Relaxed structures: Cs2HAuI6

In Cs2HAuI6, every I atom was replaced by Cl or Br. Each began in the structure of Cs2HAuI6, and the atoms and the lattice relaxed within its symmetry.

Cs2HAuI6 (I4/mmm), unstable to distortion according to a learned potential, relaxed in PBEsol (VASP):
{"group": "I4/mmm", "cell": {"a": 8.441, "c": 10.854}, "sites": [["Au", "2a", 0, 0, 0], ["Cs", "4d", 0, 0.5, 0.25], ["H", "2b", 0, 0, 0.5], ["I", "4e", 0, 0, 0.3232], ["I", "8h", 0.2213, 0.2213, 0]]}

Cs2HAuI6 (I4/mmm), unstable to distortion according to a learned potential, relaxed in r2SCAN (VASP):
{"group": "I4/mmm", "cell": {"a": 8.655, "c": 11.124}, "sites": [["Au", "2a", 0, 0, 0], ["Cs", "4d", 0, 0.5, 0.25], ["H", "2b", 0, 0, 0.5], ["I", "4e", 0, 0, 0.3273], ["I", "8h", 0.2171, 0.2171, 0]]}

Cs2HAuCl6 (I4/mmm), relaxed in PBEsol (VASP):
{"group": "I4/mmm", "cell": {"a": 7.538, "c": 9.768}, "sites": [["Au", "2a", 0, 0, 0], ["Cl", "4e", 0, 0, 0.3397], ["Cl", "8h", 0.2149, 0.2149, 0], ["Cs", "4d", 0, 0.5, 0.25], ["H", "2b", 0, 0, 0.5]]}

Cs2HAuCl6 (I4/mmm), relaxed in r2SCAN (VASP):
{"group": "I4/mmm", "cell": {"a": 7.658, "c": 9.842}, "sites": [["Au", "2a", 0, 0, 0], ["Cl", "4e", 0, 0, 0.341], ["Cl", "8h", 0.2126, 0.2126, 0], ["Cs", "4d", 0, 0.5, 0.25], ["H", "2b", 0, 0, 0.5]]}

Cs2HAuBr6 (I4/mmm), relaxed in PBEsol (VASP):
{"group": "I4/mmm", "cell": {"a": 7.892, "c": 10.222}, "sites": [["Au", "2a", 0, 0, 0], ["Br", "4e", 0, 0, 0.3324], ["Br", "8h", 0.219, 0.219, 0], ["Cs", "4d", 0, 0.5, 0.25], ["H", "2b", 0, 0, 0.5]]}

Cs2HAuBr6 (I4/mmm), relaxed in r2SCAN (VASP):
{"group": "I4/mmm", "cell": {"a": 8.047, "c": 10.366}, "sites": [["Au", "2a", 0, 0, 0], ["Br", "4e", 0, 0, 0.3348], ["Br", "8h", 0.2158, 0.2158, 0], ["Cs", "4d", 0, 0.5, 0.25], ["H", "2b", 0, 0, 0.5]]}

Cs2HAuBr6 (I4/mmm), held on the lattice of Cs2HAuI6, relaxed in HSE06 (VASP):
{"group": "I4/mmm", "cell": {"a": 8.708, "c": 11.354}, "sites": [["Au", "2a", 0, 0, 0], ["Br", "4e", 0, 0, 0.3497], ["Br", "8h", 0.1986, 0.1986, 0], ["Cs", "4d", 0, 0.5, 0.25], ["H", "2b", 0, 0, 0.5]]}

Cs2HAuBr6 (I4/mmm), held on the lattice of Cs2HAuI6, relaxed in PBEsol (VASP):
{"group": "I4/mmm", "cell": {"a": 8.44, "c": 10.855}, "sites": [["Au", "2a", 0, 0, 0], ["Br", "4e", 0, 0, 0.3421], ["Br", "8h", 0.2053, 0.2053, 0], ["Cs", "4d", 0, 0.5, 0.25], ["H", "2b", 0, 0, 0.5]]}

Cs2HAuBr6 (I4/mmm), held on the lattice of Cs2HAuI6, relaxed in r2SCAN (VASP):
{"group": "I4/mmm", "cell": {"a": 8.656, "c": 11.125}, "sites": [["Au", "2a", 0, 0, 0], ["Br", "4e", 0, 0, 0.3459], ["Br", "8h", 0.2012, 0.2012, 0], ["Cs", "4d", 0, 0.5, 0.25], ["H", "2b", 0, 0, 0.5]]}
